Relaxed structures: ZrAg5Sn2

Biaxial strain was applied to ZrAg5Sn2 in the (100) plane. Positive strain is tensile. Indices refer to the conventional cell of the ordered crystal (Pmm2). The atoms and the rest of the lattice relaxed, so that the only stress is the imposed one.

ZrAg5Sn2 (Pmm2), relaxed in LDA (SIESTA):
{"group": "Pmm2", "cell": {"a": 4.687, "b": 5.947, "c": 5.267}, "sites": [["Ag", "1c", 0.5, 0, 0.343], ["Ag", "2g", 0, 0.2447, 0.1621], ["Ag", "2h", 0.5, 0.2469, 0.8458], ["Sn", "1a", 0, 0, 0.6745], ["Sn", "1d", 0.5, 0.5, 0.3083], ["Zr", "1b", 0, 0.5, 0.6584]]}

ZrAg5Sn2 (Pmm2), -2% biaxial strain in the (100) plane, relaxed in r2SCAN (VASP):
{"group": "Pmm2", "cell": {"a": 4.793, "b": 5.812, "c": 5.518}, "sites": [["Ag", "1c", 0.5, 0, 0.3563], ["Ag", "2g", 0, 0.2466, 0.1539], ["Ag", "2h", 0.5, 0.2523, 0.8509], ["Sn", "1a", 0, 0, 0.6898], ["Sn", "1d", 0.5, 0.5, 0.3098], ["Zr", "1b", 0, 0.5, 0.6344]]}

ZrAg5Sn2 (Pmm2), -2% biaxial strain in the (100) plane, relaxed in PBEsol (VASP):
{"group": "Pmm2", "cell": {"a": 4.804, "b": 5.865, "c": 5.234}, "sites": [["Ag", "1c", 0.5, 0, 0.3462], ["Ag", "2g", 0, 0.2465, 0.1622], ["Ag", "2h", 0.5, 0.2477, 0.8443], ["Sn", "1a", 0, 0, 0.6756], ["Sn", "1d", 0.5, 0.5, 0.3083], ["Zr", "1b", 0, 0.5, 0.6568]]}

ZrAg5Sn2 (Pmm2), -2% biaxial strain in the (100) plane, relaxed in LDA (SIESTA):
{"group": "Pmm2", "cell": {"a": 4.778, "b": 5.828, "c": 5.163}, "sites": [["Ag", "1c", 0.5, 0, 0.3418], ["Ag", "2g", 0, 0.2463, 0.1629], ["Ag", "2h", 0.5, 0.2468, 0.8435], ["Sn", "1a", 0, 0, 0.6734], ["Sn", "1d", 0.5, 0.5, 0.3108], ["Zr", "1b", 0, 0.5, 0.6613]]}

ZrAg5Sn2 (Pmm2), -1% biaxial strain in the (100) plane, relaxed in r2SCAN (VASP):
{"group": "Pmm2", "cell": {"a": 4.749, "b": 5.872, "c": 5.574}, "sites": [["Ag", "1c", 0.5, 0, 0.3575], ["Ag", "2g", 0, 0.2456, 0.1539], ["Ag", "2h", 0.5, 0.2533, 0.8511], ["Sn", "1a", 0, 0, 0.6916], ["Sn", "1d", 0.5, 0.5, 0.3082], ["Zr", "1b", 0, 0.5, 0.6328]]}

ZrAg5Sn2 (Pmm2), -1% biaxial strain in the (100) plane, relaxed in PBEsol (VASP):
{"group": "Pmm2", "cell": {"a": 4.756, "b": 5.925, "c": 5.287}, "sites": [["Ag", "1c", 0.5, 0, 0.3474], ["Ag", "2g", 0, 0.2458, 0.1618], ["Ag", "2h", 0.5, 0.2477, 0.8455], ["Sn", "1a", 0, 0, 0.6765], ["Sn", "1d", 0.5, 0.5, 0.3067], ["Zr", "1b", 0, 0.5, 0.6549]]}

ZrAg5Sn2 (Pmm2), -1% biaxial strain in the (100) plane, relaxed in LDA (SIESTA):
{"group": "Pmm2", "cell": {"a": 4.731, "b": 5.888, "c": 5.215}, "sites": [["Ag", "1c", 0.5, 0, 0.3424], ["Ag", "2g", 0, 0.2454, 0.1625], ["Ag", "2h", 0.5, 0.2467, 0.8448], ["Sn", "1a", 0, 0, 0.6738], ["Sn", "1d", 0.5, 0.5, 0.3094], ["Zr", "1b", 0, 0.5, 0.6598]]}

ZrAg5Sn2 (Pmm2), +1% biaxial strain in the (100) plane, relaxed in r2SCAN (VASP):
{"group": "Pmm2", "cell": {"a": 4.664, "b": 5.99, "c": 5.686}, "sites": [["Ag", "1c", 0.5, 0, 0.3594], ["Ag", "2g", 0, 0.243, 0.1541], ["Ag", "2h", 0.5, 0.2558, 0.852], ["Sn", "1a", 0, 0, 0.695], ["Sn", "1d", 0.5, 0.5, 0.3046], ["Zr", "1b", 0, 0.5, 0.6289]]}

ZrAg5Sn2 (Pmm2), +1% biaxial strain in the (100) plane, relaxed in PBEsol (VASP):
{"group": "Pmm2", "cell": {"a": 4.67, "b": 6.045, "c": 5.394}, "sites": [["Ag", "1c", 0.5, 0, 0.3489], ["Ag", "2g", 0, 0.2439, 0.1615], ["Ag", "2h", 0.5, 0.2481, 0.8474], ["Sn", "1a", 0, 0, 0.6784], ["Sn", "1d", 0.5, 0.5, 0.3034], ["Zr", "1b", 0, 0.5, 0.6515]]}

ZrAg5Sn2 (Pmm2), +1% biaxial strain in the (100) plane, relaxed in LDA (SIESTA):
{"group": "Pmm2", "cell": {"a": 4.646, "b": 6.006, "c": 5.321}, "sites": [["Ag", "1c", 0.5, 0, 0.3429], ["Ag", "2g", 0, 0.2437, 0.162], ["Ag", "2h", 0.5, 0.2467, 0.8469], ["Sn", "1a", 0, 0, 0.675], ["Sn", "1d", 0.5, 0.5, 0.3069], ["Zr", "1b", 0, 0.5, 0.6574]]}

ZrAg5Sn2 (Pmm2), +2% biaxial strain in the (100) plane, relaxed in r2SCAN (VASP):
{"group": "Pmm2", "cell": {"a": 4.623, "b": 6.05, "c": 5.743}, "sites": [["Ag", "1c", 0.5, 0, 0.3606], ["Ag", "2g", 0, 0.2411, 0.1545], ["Ag", "2h", 0.5, 0.2574, 0.8522], ["Sn", "1a", 0, 0, 0.6968], ["Sn", "1d", 0.5, 0.5, 0.3024], ["Zr", "1b", 0, 0.5, 0.6268]]}

ZrAg5Sn2 (Pmm2), +2% biaxial strain in the (100) plane, relaxed in PBEsol (VASP):
{"group": "Pmm2", "cell": {"a": 4.629, "b": 6.105, "c": 5.448}, "sites": [["Ag", "1c", 0.5, 0, 0.3498], ["Ag", "2g", 0, 0.2426, 0.1617], ["Ag", "2h", 0.5, 0.2486, 0.8481], ["Sn", "1a", 0, 0, 0.6799], ["Sn", "1d", 0.5, 0.5, 0.3013], ["Zr", "1b", 0, 0.5, 0.6495]]}

ZrAg5Sn2 (Pmm2), +2% biaxial strain in the (100) plane, relaxed in LDA (SIESTA):
{"group": "Pmm2", "cell": {"a": 4.604, "b": 6.066, "c": 5.373}, "sites": [["Ag", "1c", 0.5, 0, 0.3436], ["Ag", "2g", 0, 0.2424, 0.1621], ["Ag", "2h", 0.5, 0.2472, 0.8476], ["Sn", "1a", 0, 0, 0.676], ["Sn", "1d", 0.5, 0.5, 0.3052], ["Zr", "1b", 0, 0.5, 0.6558]]}

ZrAg5Sn2 (Pmm2), +2% biaxial strain in the (100) plane, other dimensions held, relaxed in r2SCAN (VASP):
{"group": "Pmm2", "cell": {"a": 4.706, "b": 6.05, "c": 5.743}, "sites": [["Ag", "1c", 0.5, 0, 0.3571], ["Ag", "2g", 0, 0.2431, 0.1539], ["Ag", "2h", 0.5, 0.2573, 0.8522], ["Sn", "1a", 0, 0, 0.6974], ["Sn", "1d", 0.5, 0.5, 0.3056], ["Zr", "1b", 0, 0.5, 0.6276]]}

ZrAg5Sn2 (Pmm2), +2% biaxial strain in the (100) plane, other dimensions held, relaxed in PBEsol (VASP):
{"group": "Pmm2", "cell": {"a": 4.712, "b": 6.105, "c": 5.448}, "sites": [["Ag", "1c", 0.5, 0, 0.3484], ["Ag", "2g", 0, 0.244, 0.1614], ["Ag", "2h", 0.5, 0.2492, 0.8477], ["Sn", "1a", 0, 0, 0.6796], ["Sn", "1d", 0.5, 0.5, 0.3034], ["Zr", "1b", 0, 0.5, 0.6504]]}

ZrAg5Sn2 (Pmm2), +2% biaxial strain in the (100) plane, other dimensions held, relaxed in LDA (SIESTA):
{"group": "Pmm2", "cell": {"a": 4.688, "b": 6.066, "c": 5.373}, "sites": [["Ag", "1c", 0.5, 0, 0.3426], ["Ag", "2g", 0, 0.2437, 0.1617], ["Ag", "2h", 0.5, 0.2478, 0.8475], ["Sn", "1a", 0, 0, 0.6757], ["Sn", "1d", 0.5, 0.5, 0.307], ["Zr", "1b", 0, 0.5, 0.6564]]}
